Crystal record: Ta2Nb2Ni5 (Immm)

This crystal was built from Ta4Ir5 (I4/mmm) by replacing 50% of the Ta by Nb in an ordered pattern, then replacing Ir by Ni.

Our DFT code relaxed the cell in r2SCAN, with our DFT code's soft PAW datasets, plane waves to 500 eV, Gaussian smearing of 0.1 eV. A copy was also relaxed with the hybrid HSE06 (our DFT code), PBEsol (our DFT code) and the machine-learned potential PET-OMat-S.

Computing times, on virtual CPUs of a shared AMD EPYC server
Method | k-points | One run
r2SCAN (our DFT code) | 9×9×9 | 2.5 min on 1 CPU
PBEsol (our DFT code) | 9×9×9 | 97 s on 1 CPU
SCAN+rVV10 (VASP) | 9×9×9 | not given
r2SCAN (our DFT code, second run) | 9×9×9 | 75 s on 1 CPU
HSE06 (our DFT code) | 9×9×9 | 54 s on 16 CPUs
HSE12 (our DFT code) | 9×9×9 | 62 s on 16 CPUs
PET-OMat-S | n/a | under 1 s on 1 CPU
One run is the wall time to compute the 9-atom cell from scratch, at fixed geometry with those k-points, plus any analysis of its bands, orbitals and charges, which differs between methods.

The properties listed below are for a state with no moment on Ni. HSE06 tends to make a metal's bands too wide and its moments too large, so a GGA is often nearer to measurement. The density of states is a broadened average over interpolated bands, and can be 20% or more from the value at the Fermi level itself.

The crystal is orthorhombic (Immm). Its primitive cell in POSCAR format:
Ta2Nb2Ni5
1.0
-4.1209 4.1568 1.8055
4.1209 -4.1568 1.8055
4.1209 4.1568 -1.8055
Ta Nb Ni
2 2 5
Direct
0 0.3158 0.3158
0 0.6842 0.6842
0.3125 0 0.3125
0.6875 0 0.6875
0 0 0
0.3451 0.3422 0.6873
0.6549 0.6578 0.3127
0.3451 0.6578 0.0029
0.6549 0.3422 0.9971

Formation energy (eV/atom): r2SCAN gives −0.096, HSE06 gives −0.048, PBEsol gives −0.135, PET-OMat-S gives −0.120
Volume per atom (Å³): r2SCAN gives 13.75, HSE06 gives 13.69, PBEsol gives 13.54, PET-OMat-S gives 14.02
Bulk modulus (GPa): PET-OMat-S gives 193
Density of states at E_F (states/eV per atom): r2SCAN gives 0.91, HSE06 gives 0.61, PBEsol gives 0.94
Highest phonon at Γ (cm⁻¹): PBEsol gives 243, PET-OMat-S gives 240

It has no band gap in r2SCAN, and the states at the Fermi level are mainly Ni d and Nb d. It has none in HSE06 or HSE12 either.

At 0 K, r2SCAN finds it unstable against strain.